Relaxed structures: SnWO5

Biaxial strain was applied to SnWO5 in the (001) plane. Positive strain is tensile. Indices refer to the conventional cell of the ordered crystal (Pm). The atoms and the rest of the lattice relaxed, so that the only stress is the imposed one.

SnWO5 (Pm), -1% biaxial strain in the (001) plane, relaxed in PBEsol (VASP):
{"group": "Pm", "cell": {"a": 3.757, "b": 3.74, "c": 6.727, "beta": 96.72}, "sites": [["O", "1a", 0.2436, 0, 0.9137], ["O", "1a", 0.3676, 0, 0.4913], ["O", "1a", 0.7956, 0, 0.1774], ["O", "1b", 0.3171, 0.5, 0.2082], ["O", "1b", 0.7953, 0.5, 0.7158], ["Sn", "1a", 0.6933, 0, 0.7712], ["W", "1a", 0.2874, 0, 0.2225]]}

SnWO5 (Pm), -0.5% biaxial strain in the (001) plane, relaxed in PBEsol (VASP):
{"group": "Pm", "cell": {"a": 3.776, "b": 3.759, "c": 6.729, "beta": 97.39}, "sites": [["O", "1a", 0.2417, 0, 0.9124], ["O", "1a", 0.3769, 0, 0.489], ["O", "1a", 0.7974, 0, 0.176], ["O", "1b", 0.316, 0.5, 0.2069], ["O", "1b", 0.7882, 0.5, 0.7229], ["Sn", "1a", 0.6902, 0, 0.7729], ["W", "1a", 0.2895, 0, 0.2199]]}

SnWO5 (Pm), +0.5% biaxial strain in the (001) plane, relaxed in PBEsol (VASP):
{"group": "Pm", "cell": {"a": 3.814, "b": 3.796, "c": 6.739, "beta": 98.91}, "sites": [["O", "1a", 0.2366, 0, 0.9091], ["O", "1a", 0.3975, 0, 0.4842], ["O", "1a", 0.802, 0, 0.1725], ["O", "1b", 0.3169, 0.5, 0.2038], ["O", "1b", 0.7705, 0.5, 0.7389], ["Sn", "1a", 0.6833, 0, 0.7769], ["W", "1a", 0.2931, 0, 0.2146]]}

SnWO5 (Pm), +1% biaxial strain in the (001) plane, relaxed in PBEsol (VASP):
{"group": "Pm", "cell": {"a": 3.834, "b": 3.815, "c": 6.752, "beta": 99.84}, "sites": [["O", "1a", 0.2331, 0, 0.9074], ["O", "1a", 0.4093, 0, 0.4819], ["O", "1a", 0.8057, 0, 0.1706], ["O", "1b", 0.3195, 0.5, 0.2022], ["O", "1b", 0.757, 0.5, 0.7463], ["Sn", "1a", 0.6791, 0, 0.7792], ["W", "1a", 0.2962, 0, 0.2123]]}

SnWO5 (Pm), +1% biaxial strain in the (001) plane, other dimensions held, relaxed in PBEsol (VASP):
{"group": "Pm", "cell": {"a": 3.833, "b": 3.815, "c": 6.73, "beta": 98.1}, "sites": [["O", "1a", 0.2402, 0, 0.9093], ["O", "1a", 0.3965, 0, 0.4842], ["O", "1a", 0.801, 0, 0.1745], ["O", "1b", 0.311, 0.5, 0.204], ["O", "1b", 0.7758, 0.5, 0.7386], ["Sn", "1a", 0.6871, 0, 0.7748], ["W", "1a", 0.2885, 0, 0.2145]]}
